Relaxed structures: Ti3CN2

The amount of Hf in Ti3CN2 was varied, by putting it in place of one Ti atom (next to 3 C and 3 N) in cells of 24 and 12 atoms. In each cell the atoms and the lattice relaxed.

Hf substituting for Ti (next to 3 C and 3 N) in Ti3CN2 (P-3m1), 8.33% Hf, relaxed in r2SCAN (VASP):
{"group": "P3m1", "cell": {"a": 6.082, "c": 7.445}, "sites": [["C", "1b", "1/3", "2/3", 0.4996], ["C", "3d", 0.3397, 0.1699, 0.4963], ["Hf", "1a", 0, 0, 0.6696], ["N", "1a", 0, 0, 0.1621], ["N", "1c", "2/3", "1/3", 0.8383], ["N", "3d", 0.0002, 0.5001, 0.1626], ["N", "3d", 0.1693, 0.3386, 0.8408], ["Ti", "1b", "1/3", "2/3", 0], ["Ti", "1c", "2/3", "1/3", 0.3324], ["Ti", "3d", 0.1674, 0.3349, 0.3331], ["Ti", "3d", 0.3369, 0.1685, 0.0041], ["Ti", "3d", 0.5006, 0.0011, 0.6625]]}

Hf substituting for Ti (next to 3 C and 3 N) in Ti3CN2 (P-3m1), 8.33% Hf, relaxed in PBE (Quantum ESPRESSO):
{"group": "P3m1", "cell": {"a": 6.093, "c": 7.457}, "sites": [["C", "1b", "1/3", "2/3", 0.4996], ["C", "3d", 0.3404, 0.1702, 0.4959], ["Hf", "1a", 0, 0, 0.6695], ["N", "1a", 0, 0, 0.1625], ["N", "1c", "2/3", "1/3", 0.8378], ["N", "3d", 0.0002, 0.5001, 0.163], ["N", "3d", 0.1697, 0.3395, 0.8409], ["Ti", "1b", "1/3", "2/3", 0.0002], ["Ti", "1c", "2/3", "1/3", 0.3318], ["Ti", "3d", 0.1675, 0.335, 0.3328], ["Ti", "3d", 0.3371, 0.1685, 0.0042], ["Ti", "3d", 0.5006, 0.0012, 0.6627]]}

Hf substituting for Ti (next to 3 C and 3 N) in Ti3CN2 (P-3m1), 16.7% Hf, relaxed in r2SCAN (VASP):
12
Lattice="1.5306 -2.6511 0 1.5306 2.6511 0 0 0 14.9512" pbc="T T T"
N 1.531 0.884 1.147
Ti 1.531 -0.884 2.414
C 0 0 3.628
Hf 1.531 0.884 4.971
N 1.531 -0.884 6.349
Ti 0 0 7.583
N 1.531 0.884 8.757
Ti 1.531 -0.884 10.021
C 0 0 11.239
Ti 1.531 0.884 12.447
N 1.531 -0.884 13.716
Ti 0 0 14.913

Hf substituting for Ti (next to 3 C and 3 N) in Ti3CN2 (P-3m1), 16.7% Hf, relaxed in PBE (Quantum ESPRESSO):
12
Lattice="1.5341 -2.6571 0 1.5341 2.6571 0 0 0 14.9798" pbc="T T T"
N 1.534 0.886 1.146
Ti 1.534 -0.886 2.409
C 0 0 3.623
Hf 1.534 0.886 4.98
N 1.534 -0.886 6.373
Ti 0 0 7.605
N 1.534 0.886 8.782
Ti 1.534 -0.886 10.043
C 0 0 11.262
Ti 1.534 0.886 12.472
N 1.534 -0.886 13.737
Ti 0 0 14.937

Hf substituting for Ti (next to 3 C and 3 N) in Ti3CN2 (P-3m1), 16.7% Hf, relaxed in PBEsol (VASP):
12
Lattice="1.5192 -2.6313 0 1.5192 2.6313 0 0 0 14.8362" pbc="T T T"
N 1.519 0.877 1.137
Ti 1.519 -0.877 2.383
C 0 0 3.588
Hf 1.519 0.877 4.937
N 1.519 -0.877 6.311
Ti 0 0 7.528
N 1.519 0.877 8.7
Ti 1.519 -0.877 9.941
C 0 0 11.154
Ti 1.519 0.877 12.358
N 1.519 -0.877 13.604
Ti 0 0 14.794
